BeZn2CdSeTe3 (Cm)

BeZn2CdSeTe3 was built from BeZn3SeTe3 (Cm; itself made from ZnTe by substitution) by replacing 33.3% of the Zn by Cd in an ordered pattern.

The geometry is from HSE06 (our DFT code, 420 eV cutoff) under symmetry constraints. Values from r2SCAN (our DFT code) and the machine-learned potential PET-OMAD-S follow a separate relaxation.

Computing times, on virtual CPUs of a shared AMD EPYC server
Method | k-points | One run
HSE06 (our DFT code) | 4×2×4 | 2 min on 1 CPU
r2SCAN (our DFT code) | 7×4×7 | 2.5 min on 1 CPU
r2SCAN+rVV10 (VASP) | 7×4×7 | not given
HISS (our DFT code) | 4×2×4 | 2.3 min on 1 CPU
PET-OMAD-S | n/a | under 1 s on 1 CPU
One run is the wall time to compute the 8-atom cell from scratch, at fixed geometry with those k-points, plus any analysis of its bands, orbitals and charges, which differs between methods. Semilocal runs correct the energies, forces and stresses of HSE06 (our DFT code) and HISS (our DFT code) for a coarse k-mesh, and a single run's time leaves them out.

Spin-orbit coupling is left out of the properties listed below, though the crystal holds Te. The HSE06 k-mesh is coarse, which can put its gap about 0.05 eV off.

The crystal is monoclinic (Cm). Its primitive cell in POSCAR format:
BeZn2CdSeTe3
1.0
0 4.2273 0
-3.4753 0 6.4976
4.4753 -2.1137 6.4478
Be Cd Zn Se Te
1 1 2 1 3
Direct
0.5124 0.1491 0.0248
0.7573 0.5937 0.5147
0.9945 0.6732 0.989
0.2398 0.0852 0.4796
0.6759 0.9997 0.3518
0.956 0.356 0.9119
0.1808 0.4783 0.3616
0.4332 0.9148 0.8665

Property | Method and value
Band gap (eV) | HSE06 gives 1.83, r2SCAN gives 1.42
Formation energy (eV/atom) | HSE06 gives −0.587, r2SCAN gives −0.554, PET-OMAD-S gives −0.403
Volume per atom (Å³) | HSE06 gives 27.21, r2SCAN gives 27.06, PET-OMAD-S gives 26.45
Bulk modulus (GPa) | HSE06 gives 49, r2SCAN gives 51, PET-OMAD-S gives 50
Harmonic-mean electron mass (m_e) | r2SCAN gives 0.176

In HSE06 the gap is direct. Local-orbital PBEsol in the program GPAW disagrees on the band gap, giving 0.90 eV. BLYP in the program VASP disagrees on the band gap, giving 0.94 eV.

At 0 K, PBEsol in our DFT code finds no imaginary vibration at the zone centre. Its HSE06 energy of mixing from BeZn3SeTe3 and BeCd3SeTe3 in the Cm structure is +11 meV/atom.